Crystal record: C6H8Al2O4 (P-1)

C6H8Al2O4 was built from C6H8B2O4 (P-1) by replacing B by Al.

We optimised the atoms and lattice with plane-wave rVV10 in our DFT code, keeping the symmetry. We then ran the hybrid HSE06+D3(BJ) (our DFT code) on the result.

Computing times, on virtual CPUs of a shared AMD EPYC server
Method | k-points | One run
rVV10 (our DFT code) | 4×4×3 | 32 s on 1 CPU
TM (VASP) | 4×4×3 | not given
DD-r2SCANH (VASP) | 2×2×2 | not given
HSE06+D3(BJ) (our DFT code) | 3×3×2 | 40 s on 1 CPU
HSE06+BSE (VASP) | 6×6×5 | not given
One run is the wall time to compute the 20-atom cell from scratch, at fixed geometry with those k-points, plus any analysis of its bands, orbitals and charges, which differs between methods. One run of DD-r2SCANH (VASP) leaves out the run for its permittivity. Semilocal runs correct the energies, forces and stresses of HSE06+D3(BJ) (our DFT code) for a coarse k-mesh, and a single run's time leaves them out. The time of a method with +BSE in its name includes its semilocal bands and screening, but not the run whose gap it borrows.

An atom moved by 0.9 Å as the cell relaxed, so its bonds may not be those that it was built with. The cell's proportions changed by 30% as it relaxed. The formation energy's elemental references include diamond-cubic C. The HSE06+D3(BJ) k-mesh is coarse, which can put its gap about 0.05 eV off.

The crystal is triclinic (P-1). Its primitive cell in extended XYZ format, in Å:
20
Lattice="4.9631 0.5213 0.0549 0.2078 5.045 -0.2963 -1.1826 -2.236 7.9876" pbc="T T T"
H 3.283 1.772 4.834
H 0.706 1.558 2.912
H 0.012 0.107 4.472
H 3.977 3.223 3.274
H 0.567 2.55 5.484
H 3.421 0.78 2.262
H 4.229 2.012 0.323
H -0.24 1.318 7.423
Al 2.36 -0.377 5.225
Al 1.628 3.708 2.521
C 1.775 -1.247 6.869
C 2.213 4.577 0.877
C 0.994 2.792 6.465
C 2.994 0.538 1.282
C 3.461 1.25 0.171
C 0.528 2.08 7.575
O 3.577 0.887 5.132
O 0.411 2.444 2.614
O 0.95 -0.042 4.075
O 3.038 3.372 3.671

Property | rVV10 | HSE06+D3(BJ)
Band gap (eV) | 2.80 | 3.74
Formation energy (eV/atom) | −0.848 | n/a
Volume per atom (Å³) | 9.82 | n/a
Bulk modulus (GPa) | 24 | n/a

In rVV10 the gap is indirect; the valence edge is mainly C p; the conduction edge is mainly C p. The hybrid DD-r2SCANH in the program VASP disagrees on the band gap, giving 5.25 eV. r2SCAN+D3(BJ) in our DFT code has no result, as its relaxation didn't settle in 14 steps. Excitons were added by the Bethe-Salpeter equation (HSE06+BSE, in VASP), on PBEsol bands moved rigidly to the gap of HSE06+D3(BJ). In tests, such excitons' binding energies lay up to 35% above those of published calculations. The ions are held still. In a polar crystal their screening weakens the real binding, at times severalfold if it is well under 1 eV. The equation's k-mesh and limited bands can put its refractive index 5% off, or 10% near the absorption edge. HSE06's gap is often 1 to 3 eV too narrow in a wide-gap crystal, and about 1 eV in a thin film, which puts the excitons too low by as much, and an index up to 15% too high. In HSE06+BSE, the lowest direct exciton's binding energy is 1.37 eV, the lowest bright exciton's energy is 2.95 eV and the mean refractive index at 589 nm is 1.89. The binding energy counts from the smallest direct gap, and that exciton is bright.

At 0 K, rVV10 finds no imaginary vibration at the zone centre.